Relaxed structures: FeSi2

In FeSi2, one Si atom in 36 was replaced by Al or Sb. All runs used one cell of 54 atoms, in which the atoms and the lattice relaxed.

FeSi2 (P4/mmm), relaxed in r2SCAN+rVV10+SOC:
{"group": "P4/mmm", "cell": {"a": 2.675, "c": 5.104}, "sites": [["Fe", "1a", 0, 0, 0], ["Si", "2h", 0.5, 0.5, 0.2713]]}

FeSi2 (P4/mmm), relaxed in HSE06:
{"group": "P4/mmm", "cell": {"a": 2.655, "c": 5.111}, "sites": [["Fe", "1a", 0, 0, 0], ["Si", "2h", 0.5, 0.5, 0.2714]]}

FeSi2 (P4/mmm), relaxed in HSEsol:
{"group": "P4/mmm", "cell": {"a": 2.639, "c": 5.087}, "sites": [["Fe", "1a", 0, 0, 0], ["Si", "2h", 0.5, 0.5, 0.271]]}

Al substituting for Si in FeSi2 (P4/mmm), 1 in 36, relaxed in r2SCAN:
{"group": "I4mm", "cell": {"a": 11.378, "c": 10.248}, "sites": [["Al", "2a", 0, 0, 0.86], ["Fe", "4b", 0, 0.5, 0.0004], ["Fe", "8d", 0, 0.1672, 0.4972], ["Fe", "8d", 0, 0.1697, 0.0045], ["Fe", "16e", 0.1662, 0.3329, 0.4999], ["Si", "2a", 0, 0, 0.1336], ["Si", "2a", 0, 0, 0.3625], ["Si", "2a", 0, 0, 0.6295], ["Si", "8c", 0.1658, 0.1658, 0.8659], ["Si", "8c", 0.1659, 0.1659, 0.6354], ["Si", "8c", 0.1672, 0.1672, 0.136], ["Si", "8c", 0.1673, 0.1673, 0.3639], ["Si", "8d", 0, 0.3323, 0.6356], ["Si", "8d", 0, 0.3325, 0.8649], ["Si", "8d", 0, 0.3342, 0.136], ["Si", "8d", 0, 0.3342, 0.3643]]}

Al substituting for Si in FeSi2 (P4/mmm), 1 in 36, relaxed in PBEsol:
{"group": "I4mm", "cell": {"a": 11.366, "c": 10.243}, "sites": [["Al", "2a", 0, 0, 0.8594], ["Fe", "4b", 0, 0.5, 0.0005], ["Fe", "8d", 0, 0.1672, 0.4972], ["Fe", "8d", 0, 0.1697, 0.0047], ["Fe", "16e", 0.1662, 0.3329, 0.4998], ["Si", "2a", 0, 0, 0.1338], ["Si", "2a", 0, 0, 0.3621], ["Si", "2a", 0, 0, 0.6295], ["Si", "8c", 0.1658, 0.1658, 0.8656], ["Si", "8c", 0.1658, 0.1658, 0.6358], ["Si", "8c", 0.1673, 0.1673, 0.1364], ["Si", "8c", 0.1673, 0.1673, 0.3635], ["Si", "8d", 0, 0.3323, 0.6359], ["Si", "8d", 0, 0.3326, 0.8646], ["Si", "8d", 0, 0.3341, 0.1364], ["Si", "8d", 0, 0.3342, 0.364]]}

Al substituting for Si in FeSi2 (P4/mmm), 1 in 36, relaxed in r2SCAN+rVV10+SOC:
{"group": "I4mm", "cell": {"a": 11.355, "c": 10.242}, "sites": [["Al", "2a", 0, 0, 0.86], ["Fe", "4b", 0, 0.5, 0.0004], ["Fe", "8d", 0, 0.1672, 0.4972], ["Fe", "8d", 0, 0.1696, 0.0044], ["Fe", "16e", 0.1662, 0.3329, 0.4999], ["Si", "2a", 0, 0, 0.1337], ["Si", "2a", 0, 0, 0.3624], ["Si", "2a", 0, 0, 0.6296], ["Si", "8c", 0.1658, 0.1658, 0.8658], ["Si", "8c", 0.1658, 0.1658, 0.6355], ["Si", "8c", 0.1672, 0.1672, 0.1361], ["Si", "8c", 0.1673, 0.1673, 0.3638], ["Si", "8d", 0, 0.3323, 0.6357], ["Si", "8d", 0, 0.3325, 0.8648], ["Si", "8d", 0, 0.3342, 0.1361], ["Si", "8d", 0, 0.3342, 0.3642]]}

Al substituting for Si in FeSi2 (P4/mmm), 1 in 36, relaxed in HSE06:
{"group": "I4mm", "cell": {"a": 11.278, "c": 10.247}, "sites": [["Al", "2a", 0, 0, 0.8597], ["Fe", "4b", 0, 0.5, 0.0004], ["Fe", "8d", 0, 0.167, 0.4972], ["Fe", "8d", 0, 0.1696, 0.0041], ["Fe", "16e", 0.1661, 0.333, 0.5001], ["Si", "2a", 0, 0, 0.1335], ["Si", "2a", 0, 0, 0.3622], ["Si", "2a", 0, 0, 0.6296], ["Si", "8c", 0.166, 0.166, 0.6355], ["Si", "8c", 0.166, 0.166, 0.8658], ["Si", "8c", 0.167, 0.167, 0.1359], ["Si", "8c", 0.1673, 0.1673, 0.3639], ["Si", "8d", 0, 0.3323, 0.6357], ["Si", "8d", 0, 0.3323, 0.8649], ["Si", "8d", 0, 0.3342, 0.3644], ["Si", "8d", 0, 0.3342, 0.136]]}

Sb substituting for Si in FeSi2 (P4/mmm), 1 in 36, relaxed in r2SCAN:
{"group": "I4mm", "cell": {"a": 11.426, "c": 10.258}, "sites": [["Fe", "4b", 0, 0.5, 0.0007], ["Fe", "8d", 0, 0.1678, 0.4976], ["Fe", "8d", 0, 0.1698, 0.0041], ["Fe", "16e", 0.1658, 0.3327, 0.501], ["Sb", "2a", 0, 0, 0.8501], ["Si", "2a", 0, 0, 0.1365], ["Si", "2a", 0, 0, 0.3623], ["Si", "2a", 0, 0, 0.6136], ["Si", "8c", 0.1662, 0.1662, 0.3642], ["Si", "8c", 0.1668, 0.1668, 0.6356], ["Si", "8c", 0.1671, 0.1671, 0.1361], ["Si", "8c", 0.1722, 0.1722, 0.8659], ["Si", "8d", 0, 0.333, 0.6366], ["Si", "8d", 0, 0.3337, 0.8658], ["Si", "8d", 0, 0.3344, 0.1364], ["Si", "8d", 0, 0.3345, 0.3647]]}

Sb substituting for Si in FeSi2 (P4/mmm), 1 in 36, relaxed in PBEsol:
{"group": "I4mm", "cell": {"a": 11.414, "c": 10.253}, "sites": [["Fe", "4b", 0, 0.5, 0.0008], ["Fe", "8d", 0, 0.168, 0.4975], ["Fe", "8d", 0, 0.1697, 0.0038], ["Fe", "16e", 0.1657, 0.3326, 0.5011], ["Sb", "2a", 0, 0, 0.8495], ["Si", "2a", 0, 0, 0.1364], ["Si", "2a", 0, 0, 0.3618], ["Si", "2a", 0, 0, 0.6133], ["Si", "8c", 0.1661, 0.1661, 0.364], ["Si", "8c", 0.1667, 0.1667, 0.636], ["Si", "8c", 0.1671, 0.1671, 0.1363], ["Si", "8c", 0.1723, 0.1723, 0.8658], ["Si", "8d", 0, 0.3331, 0.637], ["Si", "8d", 0, 0.3336, 0.8656], ["Si", "8d", 0, 0.3343, 0.1367], ["Si", "8d", 0, 0.3346, 0.3643]]}

Sb substituting for Si in FeSi2 (P4/mmm), 1 in 36, relaxed in r2SCAN+rVV10+SOC:
{"group": "I4mm", "cell": {"a": 11.403, "c": 10.25}, "sites": [["Fe", "4b", 0, 0.5, 0.0007], ["Fe", "8d", 0, 0.1678, 0.4976], ["Fe", "8d", 0, 0.1697, 0.004], ["Fe", "16e", 0.1658, 0.3327, 0.501], ["Sb", "2a", 0, 0, 0.85], ["Si", "2a", 0, 0, 0.1366], ["Si", "2a", 0, 0, 0.3622], ["Si", "2a", 0, 0, 0.6138], ["Si", "8c", 0.1662, 0.1662, 0.3641], ["Si", "8c", 0.1668, 0.1668, 0.6357], ["Si", "8c", 0.1671, 0.1671, 0.1362], ["Si", "8c", 0.1722, 0.1722, 0.8658], ["Si", "8d", 0, 0.333, 0.6367], ["Si", "8d", 0, 0.3336, 0.8656], ["Si", "8d", 0, 0.3344, 0.1365], ["Si", "8d", 0, 0.3345, 0.3646]]}

Sb substituting for Si in FeSi2 (P4/mmm), 1 in 36, relaxed in HSE06:
{"group": "I4mm", "cell": {"a": 11.311, "c": 10.268}, "sites": [["Fe", "4b", 0, 0.5, 0.0005], ["Fe", "8d", 0, 0.1676, 0.4975], ["Fe", "8d", 0, 0.1698, 0.0041], ["Fe", "16e", 0.1658, 0.3326, 0.501], ["Sb", "2a", 0, 0, 0.8495], ["Si", "2a", 0, 0, 0.1365], ["Si", "2a", 0, 0, 0.3616], ["Si", "2a", 0, 0, 0.6143], ["Si", "8c", 0.1659, 0.1659, 0.3641], ["Si", "8c", 0.1666, 0.1666, 0.6359], ["Si", "8c", 0.167, 0.167, 0.1364], ["Si", "8c", 0.1723, 0.1723, 0.8658], ["Si", "8d", 0, 0.3329, 0.6367], ["Si", "8d", 0, 0.3333, 0.8656], ["Si", "8d", 0, 0.3341, 0.1366], ["Si", "8d", 0, 0.3343, 0.3646]]}

Sb substituting for Si in FeSi2 (P4/mmm), 1 in 36, relaxed in HSEsol:
{"group": "I4mm", "cell": {"a": 11.242, "c": 10.22}, "sites": [["Fe", "4b", 0, 0.5, 0.0007], ["Fe", "8d", 0, 0.1676, 0.4977], ["Fe", "8d", 0, 0.1697, 0.004], ["Fe", "16e", 0.1658, 0.3326, 0.5009], ["Sb", "2a", 0, 0, 0.8498], ["Si", "2a", 0, 0, 0.1363], ["Si", "2a", 0, 0, 0.3618], ["Si", "2a", 0, 0, 0.6145], ["Si", "8c", 0.1659, 0.1659, 0.3642], ["Si", "8c", 0.1666, 0.1666, 0.6358], ["Si", "8c", 0.167, 0.167, 0.1362], ["Si", "8c", 0.1722, 0.1722, 0.8659], ["Si", "8d", 0, 0.3329, 0.6365], ["Si", "8d", 0, 0.3333, 0.8657], ["Si", "8d", 0, 0.334, 0.1364], ["Si", "8d", 0, 0.3343, 0.3648]]}
